Computed properties of RuCu4Al2 (I4mm)

RuCu4Al2 was built from CoCu4Al2 (I4mm; itself made from Cu by substitution) by replacing Co by Ru.

PBEsol: plane-wave DFT (our DFT code), gave the structure
HSE06: hybrid DFT (our DFT code), at the PBEsol geometry
MACE-MPA-0: machine-learned potential, relaxed for itself
BEEF-vdW: plane-wave DFT (VASP), relaxed for itself

Computing times, on virtual CPUs of a shared AMD EPYC server
Method | k-points | One run
PBEsol (our DFT code) | 13×13×13 | 88 s on 1 CPU
BEEF-vdW (VASP) | 13×13×13 | not given
r2SCAN (VASP) | 13×13×13 | not given
HSE06 (our DFT code) | 11×11×11 | 1.7 min on 16 CPUs
MACE-MPA-0 | n/a | under 1 s on 1 CPU
One run is the wall time to compute the 7-atom cell from scratch, at fixed geometry with those k-points, plus any analysis of its bands, orbitals and charges, which differs between methods.

HSE06 tends to make a metal's bands too wide and its moments too large, so a GGA is often nearer to measurement. BEEF-vdW is a GGA with nonlocal correlation for dispersion forces, fitted with surface chemistry in mind. The density of states is a broadened average over interpolated bands, and can be 20% or more from the value at the Fermi level itself.

The crystal is tetragonal (I4mm). Its primitive cell in extended XYZ format, in Å:
7
Lattice="0 -2.6809 0 -2.6809 0 0 1.3404 -1.3404 -12.4512" pbc="T T T"
Al -1.34 -1.34 -8.648
Al 0 -2.681 -10.827
Ru -1.34 -1.34 -1.916
Cu 0 -2.681 -0.095
Cu 0 -2.681 -3.676
Cu -1.34 -1.34 -5.274
Cu 0 -2.681 -6.918

Formation energy (eV/atom): PBEsol gives 0.087, MACE-MPA-0 gives 0.068, BEEF-vdW gives 0.078
Volume per atom (Å³): PBEsol gives 12.78, MACE-MPA-0 gives 13.14, BEEF-vdW gives 13.50
Bulk modulus (GPa): MACE-MPA-0 gives 132
Density of states at E_F (states/eV per atom): PBEsol gives 0.76, HSE06 gives 0.53, BEEF-vdW gives 0.79

It has no band gap in PBEsol. It has none in HSE06 either.

At 0 K, MACE-MPA-0 finds no imaginary vibration at the zone centre. In PBEsol it is unstable against its elements.